Orthorhombic WPBi from first principles

This crystal was modelled from WPAs (Cmc21; itself made from WP2 by substitution) by replacing As by Bi.

How was it computed?
r2SCAN: meta-GGA DFT (VASP), gave the structure
PBEsol: plane-wave DFT (VASP), relaxed for itself
MACE-MPA-0: machine-learned potential, relaxed for itself

Computing times, on virtual CPUs of a shared server
Method | k-points | One run
r2SCAN (VASP) | 12×12×7 | not given
r2SCAN (GPAW) | 12×12×7 | 28 min on 8 CPUs
PBEsol (VASP) | 12×12×7 | not given
SCAN (GPAW) | 12×12×7 | 7.3 min on 8 CPUs
MACE-MPA-0 | n/a | under 1 s on 1 CPU
One run is the wall time to compute the 6-atom cell from scratch, at fixed geometry with those k-points, plus any analysis of its bands, orbitals and charges, which differs between methods.

The cell's proportions changed by 24% as it relaxed. The density of states is a broadened average over interpolated bands, and can be 20% or more from the value at the Fermi level itself. The formation energy's elemental references include orthorhombic P.

Where are the atoms?
{"space_group": "Cmc21 (No. 36)", "abc_angstrom": [3.104, 12.789, 6.164], "angles": [90, 90, 90], "sites": [["P", "4a", 0, 0.2109, 0.2259], ["Bi", "4a", 0, 0.065, 0.8755], ["W", "4a", 0, 0.6408, 0.4816]]}

What is known of its stability?
At 0 K, MACE-MPA-0 finds no imaginary vibration in a supercell of 48 atoms. In r2SCAN it is unstable against its elements.

What does the calculation predict?
Property | r2SCAN | PBEsol | MACE-MPA-0
Formation energy (eV/atom) | 0.355 | 0.274 | 0.278
Volume per atom (Å³) | 20.39 | 19.85 | 20.64
Bulk modulus (GPa) | n/a | n/a | 85
Density of states at E_F (states/eV per atom) | 0.35 | 0.40 | n/a

It has no band gap in r2SCAN, and the states at the Fermi level are mainly W d.